Relaxed structures: C3H6CrN2O6

Hydrostatic pressure was applied to C3H6CrN2O6. The atoms and the lattice relaxed at each pressure.

C3H6CrN2O6 (P21/m), relaxed in LDA (CP2K):
{"group": "P2_1/m", "cell": {"a": 7.363, "b": 6.207, "c": 8.005, "beta": 113.44}, "sites": [["C", "2e", 0.1517, 0.25, 0.7069], ["C", "2e", 0.3562, 0.25, 0.7813], ["C", "2e", 0.412, 0.25, 0.9687], ["Cr", "2e", 0.2112, 0.25, 0.2384], ["H", "2e", 0.044, 0.25, 0.5667], ["H", "2e", 0.0501, 0.75, 0.1598], ["H", "2e", 0.4428, 0.75, 0.9199], ["H", "2e", 0.4554, 0.25, 0.7109], ["H", "4f", 0.4003, 0.6214, 0.5744], ["N", "2e", 0.0932, 0.25, 0.8451], ["N", "2e", 0.2496, 0.25, 0.005], ["O", "2e", 0.0193, 0.75, 0.8708], ["O", "2e", 0.4652, 0.75, 0.6489], ["O", "4f", 0.2436, 0.0355, 0.4063], ["O", "4f", 0.2673, 0.5358, 0.2497]]}

C3H6CrN2O6 (P21/m), at 0.5 GPa, relaxed in r2SCAN+rVV10 (our DFT code) (doubtful: two programs disagree under rVV10):
{"group": "P2_1/m", "cell": {"a": 7.384, "b": 6.303, "c": 8.062, "beta": 112.11}, "sites": [["C", "2e", 0.1461, 0.25, 0.6972], ["C", "2e", 0.3484, 0.25, 0.764], ["C", "2e", 0.4064, 0.25, 0.9497], ["Cr", "2e", 0.2066, 0.25, 0.2281], ["H", "2e", 0.0382, 0.25, 0.5625], ["H", "2e", 0.0457, 0.75, 0.1611], ["H", "2e", 0.4428, 0.25, 0.6901], ["H", "2e", 0.4499, 0.75, 0.9463], ["H", "4f", 0.4005, 0.627, 0.5867], ["N", "2e", 0.0917, 0.25, 0.8377], ["N", "2e", 0.2479, 0.25, 0.9923], ["O", "2e", 0.02, 0.75, 0.8725], ["O", "2e", 0.4572, 0.75, 0.6609], ["O", "4f", 0.2449, 0.0408, 0.3963], ["O", "4f", 0.2681, 0.5302, 0.2402]]}

C3H6CrN2O6 (P21/m), at 0.5 GPa, relaxed in rVV10 (our DFT code) (doubtful: two programs disagree under rVV10):
{"group": "P2_1/m", "cell": {"a": 7.338, "b": 6.385, "c": 8.164, "beta": 110.9}, "sites": [["C", "2e", 0.1581, 0.25, 0.7113], ["C", "2e", 0.3611, 0.25, 0.7787], ["C", "2e", 0.414, 0.25, 0.9616], ["Cr", "2e", 0.2019, 0.25, 0.2358], ["H", "2e", 0.0426, 0.75, 0.1521], ["H", "2e", 0.0534, 0.25, 0.5784], ["H", "2e", 0.4437, 0.75, 0.9353], ["H", "2e", 0.4593, 0.25, 0.7068], ["H", "4f", 0.3953, 0.6272, 0.5829], ["N", "2e", 0.0975, 0.25, 0.8489], ["N", "2e", 0.2515, 0.25, 0.0028], ["O", "2e", 0.0273, 0.75, 0.8659], ["O", "2e", 0.455, 0.75, 0.6548], ["O", "4f", 0.2351, 0.0398, 0.4032], ["O", "4f", 0.2647, 0.5307, 0.2478]]}

C3H6CrN2O6 (P21/m), at 0.5 GPa, relaxed in LDA (CP2K):
{"group": "P2_1/m", "cell": {"a": 7.272, "b": 6.177, "c": 7.955, "beta": 112.98}, "sites": [["C", "2e", 0.1547, 0.25, 0.7068], ["C", "2e", 0.361, 0.25, 0.781], ["C", "2e", 0.4164, 0.25, 0.969], ["Cr", "2e", 0.2096, 0.25, 0.239], ["H", "2e", 0.0465, 0.25, 0.5665], ["H", "2e", 0.0501, 0.75, 0.159], ["H", "2e", 0.4373, 0.75, 0.9198], ["H", "2e", 0.4618, 0.25, 0.7101], ["H", "4f", 0.3987, 0.6206, 0.5749], ["N", "2e", 0.0948, 0.25, 0.8457], ["N", "2e", 0.2519, 0.25, 0.0058], ["O", "2e", 0.0228, 0.75, 0.8708], ["O", "2e", 0.4649, 0.75, 0.6488], ["O", "4f", 0.24, 0.0345, 0.4071], ["O", "4f", 0.2663, 0.537, 0.2504]]}

C3H6CrN2O6 (P21/m), at 1 GPa, relaxed in r2SCAN+rVV10 (our DFT code) (doubtful: two programs disagree under rVV10):
{"group": "P2_1/m", "cell": {"a": 7.297, "b": 6.265, "c": 7.988, "beta": 111.67}, "sites": [["C", "2e", 0.1432, 0.25, 0.691], ["C", "2e", 0.3472, 0.25, 0.7558], ["C", "2e", 0.4072, 0.25, 0.9429], ["Cr", "2e", 0.2069, 0.25, 0.2259], ["H", "2e", 0.0337, 0.25, 0.5562], ["H", "2e", 0.0485, 0.75, 0.1628], ["H", "2e", 0.4416, 0.25, 0.6799], ["H", "2e", 0.4474, 0.75, 0.9539], ["H", "4f", 0.3982, 0.6264, 0.5901], ["N", "2e", 0.0896, 0.25, 0.8338], ["N", "2e", 0.2479, 0.25, 0.988], ["O", "2e", 0.0219, 0.75, 0.8726], ["O", "2e", 0.4539, 0.75, 0.6653], ["O", "4f", 0.2466, 0.0391, 0.3952], ["O", "4f", 0.2692, 0.5315, 0.2369]]}

C3H6CrN2O6 (P21/m), at 1 GPa, relaxed in rVV10 (our DFT code) (doubtful: two programs disagree under rVV10):
{"group": "P2_1/m", "cell": {"a": 7.257, "b": 6.348, "c": 8.096, "beta": 110.42}, "sites": [["C", "2e", 0.1574, 0.25, 0.7086], ["C", "2e", 0.362, 0.25, 0.7745], ["C", "2e", 0.4161, 0.25, 0.9585], ["Cr", "2e", 0.2013, 0.25, 0.236], ["H", "2e", 0.0441, 0.75, 0.1514], ["H", "2e", 0.0514, 0.25, 0.5757], ["H", "2e", 0.4402, 0.75, 0.939], ["H", "2e", 0.4604, 0.25, 0.7008], ["H", "4f", 0.3937, 0.6265, 0.5847], ["N", "2e", 0.097, 0.25, 0.8481], ["N", "2e", 0.2524, 0.25, 0.0017], ["O", "2e", 0.0299, 0.75, 0.8651], ["O", "2e", 0.4541, 0.75, 0.6566], ["O", "4f", 0.2337, 0.0383, 0.404], ["O", "4f", 0.2646, 0.5319, 0.2474]]}

C3H6CrN2O6 (P21/m), at 1 GPa, relaxed in LDA (CP2K):
{"group": "P2_1/m", "cell": {"a": 7.209, "b": 6.147, "c": 7.899, "beta": 112.77}, "sites": [["C", "2e", 0.1548, 0.25, 0.704], ["C", "2e", 0.3626, 0.25, 0.7779], ["C", "2e", 0.4186, 0.25, 0.967], ["Cr", "2e", 0.2087, 0.25, 0.2383], ["H", "2e", 0.0458, 0.25, 0.5631], ["H", "2e", 0.0512, 0.75, 0.1599], ["H", "2e", 0.4339, 0.75, 0.9217], ["H", "2e", 0.4639, 0.25, 0.7061], ["H", "4f", 0.3974, 0.6199, 0.5757], ["N", "2e", 0.0947, 0.25, 0.844], ["N", "2e", 0.2529, 0.25, 0.0046], ["O", "2e", 0.0253, 0.75, 0.872], ["O", "2e", 0.4644, 0.75, 0.6497], ["O", "4f", 0.2381, 0.0335, 0.4071], ["O", "4f", 0.2659, 0.5381, 0.2497]]}

C3H6CrN2O6 (P21/m), at 2 GPa, relaxed in r2SCAN+rVV10 (our DFT code) (doubtful: two programs disagree under rVV10):
{"group": "P2_1/m", "cell": {"a": 7.142, "b": 6.197, "c": 7.868, "beta": 110.75}, "sites": [["C", "2e", 0.1364, 0.25, 0.6786], ["C", "2e", 0.3433, 0.25, 0.7391], ["C", "2e", 0.4072, 0.25, 0.9281], ["Cr", "2e", 0.2082, 0.25, 0.2204], ["H", "2e", 0.0238, 0.25, 0.5443], ["H", "2e", 0.0543, 0.75, 0.166], ["H", "2e", 0.4371, 0.25, 0.6589], ["H", "2e", 0.4442, 0.75, 0.971], ["H", "4f", 0.393, 0.6255, 0.5982], ["N", "2e", 0.0848, 0.25, 0.8259], ["N", "2e", 0.2469, 0.25, 0.9783], ["O", "2e", 0.0246, 0.75, 0.872], ["O", "2e", 0.4456, 0.75, 0.6754], ["O", "4f", 0.2524, 0.0357, 0.3911], ["O", "4f", 0.2721, 0.5333, 0.2282]]}

C3H6CrN2O6 (P21/m), at 2 GPa, relaxed in rVV10 (our DFT code) (doubtful: two programs disagree under rVV10):
{"group": "P2_1/m", "cell": {"a": 7.132, "b": 6.284, "c": 7.979, "beta": 109.66}, "sites": [["C", "2e", 0.1537, 0.25, 0.7017], ["C", "2e", 0.3607, 0.25, 0.7642], ["C", "2e", 0.418, 0.25, 0.9503], ["Cr", "2e", 0.2011, 0.25, 0.2346], ["H", "2e", 0.045, 0.25, 0.569], ["H", "2e", 0.0474, 0.75, 0.1511], ["H", "2e", 0.4357, 0.75, 0.9487], ["H", "2e", 0.4586, 0.25, 0.6868], ["H", "4f", 0.3908, 0.6254, 0.5888], ["N", "2e", 0.0949, 0.25, 0.8451], ["N", "2e", 0.2533, 0.25, 0.9976], ["O", "2e", 0.0332, 0.75, 0.8644], ["O", "2e", 0.451, 0.75, 0.6616], ["O", "4f", 0.2338, 0.0356, 0.404], ["O", "4f", 0.2656, 0.5338, 0.2447]]}

C3H6CrN2O6 (P21/m), at 2 GPa, relaxed in LDA (CP2K):
{"group": "P2_1/m", "cell": {"a": 7.107, "b": 6.103, "c": 7.808, "beta": 112.38}, "sites": [["C", "2e", 0.1531, 0.25, 0.6986], ["C", "2e", 0.3631, 0.25, 0.771], ["C", "2e", 0.4213, 0.25, 0.962], ["Cr", "2e", 0.2079, 0.25, 0.2371], ["H", "2e", 0.0419, 0.25, 0.5573], ["H", "2e", 0.0534, 0.75, 0.1606], ["H", "2e", 0.429, 0.75, 0.9272], ["H", "2e", 0.4647, 0.25, 0.697], ["H", "4f", 0.3953, 0.6189, 0.5778], ["N", "2e", 0.0937, 0.25, 0.8414], ["N", "2e", 0.2542, 0.25, 0.0019], ["O", "2e", 0.0289, 0.75, 0.8733], ["O", "2e", 0.4629, 0.75, 0.6523], ["O", "4f", 0.2367, 0.032, 0.4072], ["O", "4f", 0.2661, 0.5396, 0.2482]]}
